Relaxed structures: Li4Pt3Si

In Li4Pt3Si, one Si atom in 4 was replaced by Al, Ge or Sb. All runs used one cell of 32 atoms, in which the atoms and the lattice relaxed.

Al substituting for Si in Li4Pt3Si (R32), 1 in 4, relaxed in r2SCAN (VASP):
{"group": "R3", "cell": {"a": 6.936, "c": 32.724}, "sites": [["Al", "3a", 0, 0, 0.8019], ["Li", "3a", 0, 0, 0.1124], ["Li", "3a", 0, 0, 0.387], ["Li", "3a", 0, 0, 0.6129], ["Li", "3a", 0, 0, 0.8871], ["Li", "9b", 0.0234, 0.7594, 0.0399], ["Li", "9b", 0.0246, 0.7599, 0.5399], ["Li", "9b", 0.0905, 0.6828, 0.125], ["Li", "9b", 0.0926, 0.6874, 0.6256], ["Pt", "9b", 0.0029, 0.2651, 0.2506], ["Pt", "9b", 0.004, 0.2733, 0.7504], ["Pt", "9b", 0.0603, 0.3494, 0.8328], ["Pt", "9b", 0.0629, 0.3385, 0.3333], ["Si", "3a", 0, 0, 0.2017], ["Si", "3a", 0, 0, 0.302], ["Si", "3a", 0, 0, 0.7022]]}

Al substituting for Si in Li4Pt3Si (R32), 1 in 4, relaxed in PBEsol (VASP):
{"group": "R3", "cell": {"a": 6.929, "c": 32.559}, "sites": [["Al", "3a", 0, 0, 0.8019], ["Li", "3a", 0, 0, 0.1121], ["Li", "3a", 0, 0, 0.387], ["Li", "3a", 0, 0, 0.6129], ["Li", "3a", 0, 0, 0.8873], ["Li", "9b", 0.023, 0.7604, 0.04], ["Li", "9b", 0.0252, 0.7613, 0.5399], ["Li", "9b", 0.0912, 0.6836, 0.125], ["Li", "9b", 0.0928, 0.6874, 0.6257], ["Pt", "9b", 0.0031, 0.2653, 0.2506], ["Pt", "9b", 0.0039, 0.2731, 0.7504], ["Pt", "9b", 0.0618, 0.3501, 0.8328], ["Pt", "9b", 0.0641, 0.3383, 0.3333], ["Si", "3a", 0, 0, 0.2019], ["Si", "3a", 0, 0, 0.3017], ["Si", "3a", 0, 0, 0.7023]]}

Ge substituting for Si in Li4Pt3Si (R32), 1 in 4, relaxed in r2SCAN (VASP):
{"group": "R3", "cell": {"a": 6.945, "c": 32.717}, "sites": [["Ge", "3a", 0, 0, 0.8024], ["Li", "3a", 0, 0, 0.1124], ["Li", "3a", 0, 0, 0.3868], ["Li", "3a", 0, 0, 0.6133], ["Li", "3a", 0, 0, 0.8872], ["Li", "9b", 0.0219, 0.7597, 0.0406], ["Li", "9b", 0.0231, 0.7617, 0.5406], ["Li", "9b", 0.0929, 0.6877, 0.6257], ["Li", "9b", 0.0933, 0.6869, 0.1254], ["Pt", "9b", 0.0004, 0.268, 0.7495], ["Pt", "9b", 0.002, 0.2639, 0.2504], ["Pt", "9b", 0.0585, 0.3342, 0.3333], ["Pt", "9b", 0.0592, 0.3457, 0.8334], ["Si", "3a", 0, 0, 0.2004], ["Si", "3a", 0, 0, 0.3012], ["Si", "3a", 0, 0, 0.6997]]}

Ge substituting for Si in Li4Pt3Si (R32), 1 in 4, relaxed in PBEsol (VASP):
{"group": "R3", "cell": {"a": 6.94, "c": 32.54}, "sites": [["Ge", "3a", 0, 0, 0.8024], ["Li", "3a", 0, 0, 0.1123], ["Li", "3a", 0, 0, 0.3869], ["Li", "3a", 0, 0, 0.6131], ["Li", "3a", 0, 0, 0.8876], ["Li", "9b", 0.0222, 0.7605, 0.0404], ["Li", "9b", 0.0235, 0.7618, 0.5402], ["Li", "9b", 0.0925, 0.6858, 0.1253], ["Li", "9b", 0.093, 0.6881, 0.6259], ["Pt", "9b", 0.0012, 0.2681, 0.7496], ["Pt", "9b", 0.0024, 0.2642, 0.2505], ["Pt", "9b", 0.0599, 0.3344, 0.3334], ["Pt", "9b", 0.0609, 0.3464, 0.8333], ["Si", "3a", 0, 0, 0.2009], ["Si", "3a", 0, 0, 0.3011], ["Si", "3a", 0, 0, 0.7]]}

Sb substituting for Si in Li4Pt3Si (R32), 1 in 4, relaxed in r2SCAN (VASP):
{"group": "R3", "cell": {"a": 7.004, "c": 32.921}, "sites": [["Li", "3a", 0, 0, 0.109], ["Li", "3a", 0, 0, 0.3866], ["Li", "3a", 0, 0, 0.6149], ["Li", "3a", 0, 0, 0.8884], ["Li", "9b", 0.0203, 0.7561, 0.0407], ["Li", "9b", 0.0214, 0.7665, 0.5434], ["Li", "9b", 0.0919, 0.6892, 0.6265], ["Li", "9b", 0.0967, 0.6932, 0.1269], ["Pt", "9b", 0.002, 0.3934, 0.0001], ["Pt", "9b", 0.0313, 0.3008, 0.8328], ["Pt", "9b", 0.059, 0.3918, 0.9182], ["Pt", "9b", 0.0723, 0.3993, 0.4152], ["Sb", "3a", 0, 0, 0.1955], ["Si", "3a", 0, 0, 0.2999], ["Si", "3a", 0, 0, 0.6984], ["Si", "3a", 0, 0, 0.796]]}

Sb substituting for Si in Li4Pt3Si (R32), 1 in 4, relaxed in PBEsol (VASP):
{"group": "R3", "cell": {"a": 6.994, "c": 32.736}, "sites": [["Li", "3a", 0, 0, 0.1109], ["Li", "3a", 0, 0, 0.3856], ["Li", "3a", 0, 0, 0.6136], ["Li", "3a", 0, 0, 0.8912], ["Li", "9b", 0.0221, 0.7593, 0.0398], ["Li", "9b", 0.0284, 0.7651, 0.5397], ["Li", "9b", 0.0895, 0.687, 0.6259], ["Li", "9b", 0.0996, 0.6872, 0.1234], ["Pt", "9b", 0.0013, 0.2748, 0.7485], ["Pt", "9b", 0.0069, 0.2683, 0.2515], ["Pt", "9b", 0.0612, 0.3353, 0.3333], ["Pt", "9b", 0.0667, 0.3674, 0.8336], ["Sb", "3a", 0, 0, 0.8047], ["Si", "3a", 0, 0, 0.2045], ["Si", "3a", 0, 0, 0.3015], ["Si", "3a", 0, 0, 0.7004]]}
